Relaxed structures: Ti2AlN

The amount of Ga in Ti2AlN was varied, by putting it in place of one Al atom in cells of 32 and 16 atoms. In each cell the atoms and the lattice relaxed.

Ga substituting for Al in Ti2AlN (P63/mmc), 12.5% Ga, relaxed in r2SCAN (VASP):
{"group": "P-6m2", "cell": {"a": 5.962, "c": 13.596}, "sites": [["Al", "1e", "2/3", "1/3", 0], ["Al", "3j", 0.1667, 0.3333, 0], ["Al", "3k", 0.5007, 0.0013, 0.5], ["Ga", "1b", 0, 0, 0.5], ["N", "2h", "1/3", "2/3", 0.2509], ["N", "6n", 0.3331, 0.1666, 0.2506], ["Ti", "2g", 0, 0, 0.1648], ["Ti", "2i", "2/3", "1/3", 0.3357], ["Ti", "6n", 0.0003, 0.5001, 0.1646], ["Ti", "6n", 0.1666, 0.3333, 0.3367]]}

Ga substituting for Al in Ti2AlN (P63/mmc), 12.5% Ga, relaxed in PBEsol (VASP):
{"group": "P-6m2", "cell": {"a": 5.93, "c": 13.511}, "sites": [["Al", "1e", "2/3", "1/3", 0], ["Al", "3j", 0.1667, 0.3334, 0], ["Al", "3k", 0.5008, 0.0015, 0.5], ["Ga", "1b", 0, 0, 0.5], ["N", "2h", "1/3", "2/3", 0.2509], ["N", "6n", 0.3331, 0.1666, 0.2506], ["Ti", "2g", 0, 0, 0.1656], ["Ti", "2i", "2/3", "1/3", 0.335], ["Ti", "6n", 0.0003, 0.5002, 0.1654], ["Ti", "6n", 0.1666, 0.3331, 0.336]]}

Ga substituting for Al in Ti2AlN (P63/mmc), 25% Ga, relaxed in r2SCAN (VASP):
16
Lattice="2.9839 0 0 -1.4919 2.5841 0 0 0 27.098" pbc="T T T"
N 0 0 0.019
Ti 0 1.723 1.187
Al 1.492 0.861 3.424
Ti 0 1.723 5.662
N 0 0 6.834
Ti 1.492 0.861 7.993
Ga 0 1.723 10.162
Ti 1.492 0.861 12.331
N 0 0 13.49
Ti 0 1.723 14.661
Al 1.492 0.861 16.899
Ti 0 1.723 19.136
N 0 0 20.305
Ti 1.492 0.861 21.473
Al 0 1.723 23.711
Ti 1.492 0.861 25.949

Ga substituting for Al in Ti2AlN (P63/mmc), 25% Ga, relaxed in PBEsol (VASP):
16
Lattice="2.9666 0 0 -1.4833 2.5692 0 0 0 26.9352" pbc="T T T"
N 0 0 0.019
Ti 0 1.713 1.171
Al 1.483 0.856 3.405
Ti 0 1.713 5.64
N 0 0 6.793
Ti 1.483 0.856 7.938
Ga 0 1.713 10.101
Ti 1.483 0.856 12.263
N 0 0 13.409
Ti 0 1.713 14.561
Al 1.483 0.856 16.797
Ti 0 1.713 19.03
N 0 0 20.182
Ti 1.483 0.856 21.333
Al 0 1.713 23.568
Ti 1.483 0.856 25.803
